Relaxed structures: KLaS2

In KLaS2, every S atom was replaced by O or Te. Each began in the structure of KLaS2, and the atoms and the lattice relaxed within its symmetry.

KLaS2 (R-3m), relaxed in LDA (GPAW):
{"group": "R-3m", "cell": {"a": 4.206, "c": 21.25}, "sites": [["K", "3b", 0, 0, 0.5], ["La", "3a", 0, 0, 0], ["S", "6c", 0, 0, 0.2623]]}
